Relaxed structures: SrFe2HfO6

In SrFe2HfO6, every Sr atom was replaced by Ba or Pb. Each began in the structure of SrFe2HfO6, and the atoms and the lattice relaxed within its symmetry.

SrFe2HfO6 (R32), spin-polarized, unstable to distortion according to a learned potential, relaxed in r2SCAN (VASP):
{"group": "R32", "cell": {"a": 5.485, "c": 13.25}, "sites": [["Fe", "6c", 0, 0, 0.2474], ["Hf", "3a", 0, 0, 0], ["O", "9d", 0, 0.3637, 0], ["O", "9e", 0, 0.566, 0.5], ["Sr", "3b", 0, 0, 0.5]]}

BaFe2HfO6 (R32), spin-polarized, unstable to distortion according to a learned potential, relaxed in r2SCAN (VASP):
{"group": "R32", "cell": {"a": 5.541, "c": 13.617}, "sites": [["Ba", "3b", 0, 0, 0.5], ["Fe", "6c", 0, 0, 0.2465], ["Hf", "3a", 0, 0, 0], ["O", "9d", 0, 0.3598, 0], ["O", "9e", 0, 0.5452, 0.5]]}

PbFe2HfO6 (R32), spin-polarized, unstable to distortion according to a learned potential, relaxed in r2SCAN (VASP):
{"group": "R32", "cell": {"a": 5.511, "c": 13.303}, "sites": [["Fe", "6c", 0, 0, 0.2484], ["Hf", "3a", 0, 0, 0], ["O", "9d", 0, 0.3615, 0], ["O", "9e", 0, 0.5675, 0.5], ["Pb", "3b", 0, 0, 0.5]]}
